As4S3Se3 (Cm)

The starting structure is that of As2Se3 (C2/m), with half of the Se replaced by S in one ordered arrangement.

Method
PBE+D3(BJ): plane-wave DFT (GPAW), gave the structure
HSE06@PBE: hybrid DFT (GPAW), at the PBE+D3(BJ) geometry
MACE-MPA-0+D3(BJ): machine-learned potential, relaxed for itself

Computing times, on virtual CPUs of a shared server
Method | k-points | One run
PBE+D3(BJ) (GPAW) | 7×7×3 | 2.7 min on 2 CPUs
GLLB-SC (GPAW) | 7×7×3 | 3.2 min on 2 CPUs
HSE06@PBE (GPAW) | 4×4×2 | 4.6 min on 2 CPUs
MACE-MPA-0+D3(BJ) | n/a | under 1 s on 1 CPU
One run is the wall time to compute the 10-atom cell from scratch, at fixed geometry with those k-points, plus any analysis of its bands, orbitals and charges, which differs between methods.

The HSE06@PBE k-mesh misses a band edge, which was reached by a step of 0.27 eV along the PBE+D3(BJ) bands. The formation energy's elemental references include the S8 molecule.

Properties
Property | Method and value
Band gap (eV) | PBE+D3(BJ) gives 0.76, HSE06@PBE gives 1.19
Formation energy (eV/atom) | PBE+D3(BJ) gives −0.166, MACE-MPA-0+D3(BJ) gives −0.156
Volume per atom (Å³) | PBE+D3(BJ) gives 21.67, MACE-MPA-0+D3(BJ) gives 23.19
Bulk modulus (GPa) | MACE-MPA-0+D3(BJ) gives 24

In PBE+D3(BJ) the gap is indirect; the valence edge is mainly S p and Se p; the conduction edge is mainly As p.

Stability
At 0 K, MACE-MPA-0+D3(BJ) finds it unstable, with imaginary vibration in a supercell of 80 atoms (down to 33i cm⁻¹).

Structure
The crystal is monoclinic (Cm). Its primitive cell in extended XYZ format, in Å:
10
Lattice="0 -3.6628 0 -6.527 1.8314 0.1377 0.7455 0 -9.0792" pbc="T T T"
S -0.3 0 -2.595
S -3.299 -1.831 -3.035
S -4.784 0 -0.225
As -4.611 0 -4.873
As -1.187 -1.831 -3.946
As -3.29 -1.831 -7.805
As -2.528 0 -1.26
Se -5.644 -1.831 -6.288
Se -2.387 0 -5.936
Se -0.878 -1.831 -8.744